Relaxed structures: Ru7Co3

In Ru7Co3, every Co atom was replaced by Ni, Mo or Ir. Each began in the structure of Ru7Co3, and the atoms and the lattice relaxed within its symmetry.

Ru7Ni3 (P-6m2), relaxed in PBEsol (VASP):
{"group": "P-6m2", "cell": {"a": 2.66, "c": 20.576}, "sites": [["Ni", "1e", "2/3", "1/3", 0], ["Ni", "2h", "1/3", "2/3", 0.2984], ["Ru", "1d", "1/3", "2/3", 0.5], ["Ru", "2h", "1/3", "2/3", 0.0991], ["Ru", "2i", "2/3", "1/3", 0.1993], ["Ru", "2i", "2/3", "1/3", 0.398]]}

Ru7Ir3 (P-6m2), relaxed in PBEsol (VASP):
{"group": "P-6m2", "cell": {"a": 2.701, "c": 21.437}, "sites": [["Ir", "1e", "2/3", "1/3", 0], ["Ir", "2h", "1/3", "2/3", 0.3004], ["Ru", "1d", "1/3", "2/3", 0.5], ["Ru", "2h", "1/3", "2/3", 0.1019], ["Ru", "2i", "2/3", "1/3", 0.1987], ["Ru", "2i", "2/3", "1/3", 0.4023]]}

Ru7Mo3 (P-6m2), held on the lattice of Ru7Co3, relaxed in PBEsol (VASP):
{"group": "P-6m2", "cell": {"a": 2.653, "c": 20.538}, "sites": [["Mo", "1e", "2/3", "1/3", 0], ["Mo", "2h", "1/3", "2/3", 0.3004], ["Ru", "1d", "1/3", "2/3", 0.5], ["Ru", "2h", "1/3", "2/3", 0.1009], ["Ru", "2i", "2/3", "1/3", 0.1999], ["Ru", "2i", "2/3", "1/3", 0.4021]]}
